Relaxed structures: SiGe

One point defect at a time was put into SiGe: Si vacancy (site 3 of 6); Ge vacancy (site 1 of 6). The perfect cell has 24 atoms. Its lattice was held, and the atoms relaxed.

A neutral Si vacancy (site 3 of 6) in SiGe (P1), 24-atom cell, relaxed in PBE (GPAW) (doubtful: the cell, or its vacuum, may be too small for this result):
23
Lattice="0.0034 -7.9509 0.0048 2.2889 -3.9725 -6.4703 8.0069 1.9804 6.4724" pbc="T T T"
Ge 3.291 -10.011 -4.889
Ge 3.39 -5.903 -4.837
Si 2.32 -7.939 -4.047
Si 2.185 -4.007 -3.939
Si 5.378 -10.666 -3.774
Si 5.44 -5.194 -3.764
Ge 2.298 -7.952 -1.625
Si 5.769 -5.87 -1.538
Si 5.747 -2.078 -1.535
Ge 2.438 -3.99 -1.442
Ge 8.085 -9.91 -0.911
Ge 4.664 -7.939 -0.878
Si 1.124 -5.967 -0.885
Ge 8.084 -6.023 -0.949
Si 1.208 -1.995 -0.792
Ge 4.861 -3.989 -0.256
Ge 8.052 -5.94 1.523
Si 4.751 -7.904 1.554
Ge 7.949 -2.013 1.566
Si 6.626 -4.001 2.007
Si 6.946 -7.922 2.374
Ge 6.873 -3.998 4.506
Ge 6.958 -0.016 4.783

A neutral Ge vacancy (site 1 of 6) in SiGe (P1), 24-atom cell, relaxed in PBE (GPAW) (doubtful: the cell, or its vacuum, may be too small for this result):
23
Lattice="0.0034 -7.9509 0.0048 2.2889 -3.9725 -6.4703 8.0069 1.9804 6.4724" pbc="T T T"
Ge 3.495 -5.93 -4.972
Ge 3.414 -9.972 -4.914
Si 2.062 -3.994 -4.436
Si 2.412 -7.923 -4.104
Ge 2.246 -3.994 -1.925
Ge 2.339 -7.958 -1.679
Si 5.726 -5.965 -1.664
Si 5.892 -2.005 -1.463
Ge 8.035 -5.949 -0.966
Si 1.24 -5.94 -0.89
Ge 4.586 -3.976 -0.853
Si 1.238 -2.034 -0.934
Ge 4.667 -7.964 -0.772
Ge 8.219 -2.003 -0.217
Ge 8.19 -5.911 1.485
Si 4.436 -4.048 1.631
Si 4.532 -7.899 1.674
Si 3.488 -1.978 2.428
Si 3.386 -6.001 2.553
Si 6.538 -7.185 2.672
Si 6.47 -4.713 2.669
Ge 6.93 0.101 4.932
Ge 6.911 -4.079 4.95
